Relaxed structures: RbFe2Bi2

The amount of Sb in RbFe2Bi2 was varied, by putting it in place of one Bi atom in cells of 25 and 10 atoms. In each cell the atoms and the lattice relaxed.

Sb substituting for Bi in RbFe2Bi2 (I4/mmm), 10% Sb, spin-polarized, relaxed in PBEsol:
{"group": "I4", "cell": {"a": 7.96, "c": 19.129}, "sites": [["Bi", "2a", 0, 0, 0.7557], ["Bi", "8c", 0.0997, 0.7003, 0.2554], ["Bi", "8c", 0.1001, 0.7003, 0.5438], ["Fe", "4b", 0, 0.5, 0.1496], ["Fe", "8c", 0.0997, 0.1993, 0.1488], ["Fe", "8c", 0.1, 0.1999, 0.6496], ["Rb", "2a", 0, 0, 0.3992], ["Rb", "8c", 0.0988, 0.7024, 0.9017], ["Sb", "2a", 0, 0, 0.0486]]}

Sb substituting for Bi in RbFe2Bi2 (I4/mmm), 25% Sb, spin-polarized, relaxed in PBEsol:
10
Lattice="3.5589 3.5589 0 3.559 -3.559 0 -1.7794 -1.7794 -9.5059" pbc="T T T"
Bi 0 0 -6.757
Bi 3.559 0 -6.756
Fe 3.569 -1.78 -4.719
Fe 1.779 0.01 -4.719
Fe 5.339 -0.01 -4.719
Fe 3.549 1.78 -4.719
Sb 1.779 1.779 -2.8
Bi 1.779 -1.779 -2.723
Rb 0 0 -0.056
Rb 3.559 0 -0.055
